Computed properties of HfZrTa2Si2 (I4mm)

The starting structure is a calculated one from the Open Quantum Materials Database.

Our DFT code relaxed the cell in r2SCAN, with our DFT code's soft PAW datasets, plane waves to 500 eV, Gaussian smearing of 0.1 eV. A copy was also relaxed with the hybrid HSE06 (our DFT code), PBEsol (our DFT code) and the machine-learned potential PET-OMAD-S.

Computing times, on virtual CPUs of a shared AMD EPYC server
Method | k-points | One run
r2SCAN (our DFT code) | 10×10×10 | 1.7 min on 1 CPU
r2SCAN (VASP) | 10×10×10 | not given
PBEsol (our DFT code) | 10×10×10 | 58 s on 1 CPU
TM (VASP) | 10×10×10 | not given
r2SCAN+SOC (our DFT code) | 10×10×10 | 2 min on 2 CPUs
HSE06 (our DFT code) | 8×8×8 | 2.4 min on 6 CPUs
PET-OMAD-S | n/a | under 1 s on 1 CPU
One run is the wall time to compute the 6-atom cell from scratch, at fixed geometry with those k-points, plus any analysis of its bands, orbitals and charges, which differs between methods.

HSE06 tends to make a metal's bands too wide and its moments too large, so a GGA is often nearer to measurement. The density of states is a broadened average over interpolated bands, and can be 20% or more from the value at the Fermi level itself.

data_HfZrTa2Si2
_symmetry_space_group_name_H-M 'I4mm'
_symmetry_Int_Tables_number 107
_cell_length_a 3.831
_cell_length_b 3.831
_cell_length_c 14.654
_cell_angle_alpha 90
_cell_angle_beta 90
_cell_angle_gamma 90
loop_
_atom_site_label
_atom_site_fract_x
_atom_site_fract_y
_atom_site_fract_z
Si1 0 0 0.4559
Si2 0 0 0.1898
Zr1 0 0 0.645
Hf1 0 0 0.0001
Ta1 0 0.5 0.3233

Property | r2SCAN | HSE06 | PBEsol | PET-OMAD-S
Formation energy (eV/atom) | −0.734 | −0.778 | −0.732 | −0.740
Volume per atom (Å³) | 17.92 | 17.90 | 17.56 | 17.60
Bulk modulus (GPa) | n/a | 171 | 169 | 155
Density of states at E_F (states/eV per atom) | 0.41 | 0.33 | 0.46 | n/a
Shear modulus (GPa) | n/a | 81 | 67 | 47
Highest phonon at Γ (cm⁻¹) | 361 | 365 | 363 | 352

It has no band gap in r2SCAN, and the states at the Fermi level are mainly Ta d and Zr d. It has none in HSE06 either.

At 0 K, r2SCAN finds no imaginary vibration at the zone centre.